Relaxed structures: LaAgTe

A uniaxial stress strained LaAgTe along [100]. Positive strain is tensile. Indices refer to the conventional cell of the ordered crystal (P4/nmm). The atoms and the rest of the lattice relaxed, so that the only stress is the imposed one.

LaAgTe (P4/nmm), relaxed in r2SCAN+SOC (our DFT code):
{"group": "P4/nmm", "origin": 2, "cell": {"a": 4.46, "c": 8.963}, "sites": [["Ag", "2a", 0.25, 0.75, 0], ["La", "2c", 0.25, 0.25, 0.7297], ["Te", "2c", 0.25, 0.25, 0.3563]]}

LaAgTe (P4/nmm), relaxed in vdW-DF2 (SIESTA):
{"group": "P4/nmm", "origin": 2, "cell": {"a": 4.621, "c": 9.27}, "sites": [["Ag", "2a", 0.25, 0.75, 0], ["La", "2c", 0.25, 0.25, 0.7286], ["Te", "2c", 0.25, 0.25, 0.3571]]}

LaAgTe (P4/nmm), -1.5% uniaxial strain along [100], relaxed in r2SCAN (our DFT code):
{"group": "Pmmn", "origin": 2, "cell": {"a": 4.394, "b": 4.496, "c": 8.996}, "sites": [["Ag", "2a", 0.25, 0.25, 0.0013], ["La", "2b", 0.25, 0.75, 0.2705], ["Te", "2b", 0.25, 0.75, 0.6432]]}

LaAgTe (P4/nmm), -1.5% uniaxial strain along [100], relaxed in PBEsol (our DFT code):
{"group": "Pmmn", "origin": 2, "cell": {"a": 4.324, "b": 4.427, "c": 8.808}, "sites": [["Ag", "2a", 0.25, 0.25, 0.0019], ["La", "2b", 0.25, 0.75, 0.2701], ["Te", "2b", 0.25, 0.75, 0.6433]]}

LaAgTe (P4/nmm), -0.75% uniaxial strain along [100], relaxed in r2SCAN (our DFT code):
{"group": "Pmmn", "origin": 2, "cell": {"a": 4.427, "b": 4.478, "c": 8.98}, "sites": [["Ag", "2a", 0.25, 0.25, 0.0006], ["La", "2b", 0.25, 0.75, 0.2707], ["Te", "2b", 0.25, 0.75, 0.6436]]}

LaAgTe (P4/nmm), -0.75% uniaxial strain along [100], relaxed in PBEsol (our DFT code):
{"group": "Pmmn", "origin": 2, "cell": {"a": 4.357, "b": 4.408, "c": 8.791}, "sites": [["Ag", "2a", 0.25, 0.25, 0.0009], ["La", "2b", 0.25, 0.75, 0.2703], ["Te", "2b", 0.25, 0.75, 0.6439]]}

LaAgTe (P4/nmm), +0.75% uniaxial strain along [100], relaxed in r2SCAN (our DFT code):
{"group": "Pmmn", "origin": 2, "cell": {"a": 4.444, "b": 4.494, "c": 8.946}, "sites": [["Ag", "2a", 0.25, 0.25, 0.0006], ["La", "2b", 0.25, 0.75, 0.2711], ["Te", "2b", 0.25, 0.75, 0.6446]]}

LaAgTe (P4/nmm), +0.75% uniaxial strain along [100], relaxed in PBEsol (our DFT code):
{"group": "Pmmn", "origin": 2, "cell": {"a": 4.372, "b": 4.423, "c": 8.754}, "sites": [["Ag", "2a", 0.25, 0.25, 0.001], ["La", "2b", 0.25, 0.75, 0.2708], ["Te", "2b", 0.25, 0.75, 0.6453]]}

LaAgTe (P4/nmm), +1.5% uniaxial strain along [100], relaxed in r2SCAN (our DFT code):
{"group": "Pmmn", "origin": 2, "cell": {"a": 4.427, "b": 4.528, "c": 8.928}, "sites": [["Ag", "2a", 0.25, 0.25, 0.0012], ["La", "2b", 0.25, 0.75, 0.2712], ["Te", "2b", 0.25, 0.75, 0.6451]]}

LaAgTe (P4/nmm), +1.5% uniaxial strain along [100], relaxed in PBEsol (our DFT code):
{"group": "Pmmn", "origin": 2, "cell": {"a": 4.354, "b": 4.456, "c": 8.733}, "sites": [["Ag", "2a", 0.25, 0.25, 0.0019], ["La", "2b", 0.25, 0.75, 0.2711], ["Te", "2b", 0.25, 0.75, 0.6461]]}

LaAgTe (P4/nmm), +1.5% uniaxial strain along [100], relaxed in r2SCAN+SOC (our DFT code):
{"group": "Pmmn", "origin": 2, "cell": {"a": 4.426, "b": 4.527, "c": 8.928}, "sites": [["Ag", "2a", 0.25, 0.25, 0.0013], ["La", "2b", 0.25, 0.75, 0.2707], ["Te", "2b", 0.25, 0.75, 0.6448]]}

LaAgTe (P4/nmm), +1.5% uniaxial strain along [100], relaxed in HSE06 (our DFT code):
{"group": "Pmmn", "origin": 2, "cell": {"a": 4.416, "b": 4.519, "c": 8.981}, "sites": [["Ag", "2a", 0.25, 0.25, 0.0012], ["La", "2b", 0.25, 0.75, 0.2761], ["Te", "2b", 0.25, 0.75, 0.6433]]}

LaAgTe (P4/nmm), +1.5% uniaxial strain along [100], relaxed in HISS (our DFT code):
{"group": "Pmmn", "origin": 2, "cell": {"a": 4.419, "b": 4.522, "c": 9.023}, "sites": [["Ag", "2a", 0.25, 0.25, 0.0012], ["La", "2b", 0.25, 0.75, 0.2772], ["Te", "2b", 0.25, 0.75, 0.6429]]}

LaAgTe (P4/nmm), +1.5% uniaxial strain along [100], relaxed in vdW-DF2 (SIESTA):
{"group": "Pmmn", "origin": 2, "cell": {"a": 4.589, "b": 4.69, "c": 9.233}, "sites": [["Ag", "2a", 0.25, 0.25, 0.0003], ["La", "2b", 0.25, 0.75, 0.2715], ["Te", "2b", 0.25, 0.75, 0.6433]]}

LaAgTe (P4/nmm), +1.5% uniaxial strain along [100], other dimensions held, relaxed in r2SCAN (our DFT code):
{"group": "Pmmn", "origin": 2, "cell": {"a": 4.461, "b": 4.528, "c": 8.964}, "sites": [["Ag", "2a", 0.25, 0.25, 0.0008], ["La", "2b", 0.25, 0.75, 0.2715], ["Te", "2b", 0.25, 0.75, 0.6452]]}

LaAgTe (P4/nmm), +1.5% uniaxial strain along [100], other dimensions held, relaxed in PBEsol (our DFT code):
{"group": "Pmmn", "origin": 2, "cell": {"a": 4.39, "b": 4.456, "c": 8.773}, "sites": [["Ag", "2a", 0.25, 0.25, 0.0012], ["La", "2b", 0.25, 0.75, 0.2712], ["Te", "2b", 0.25, 0.75, 0.646]]}
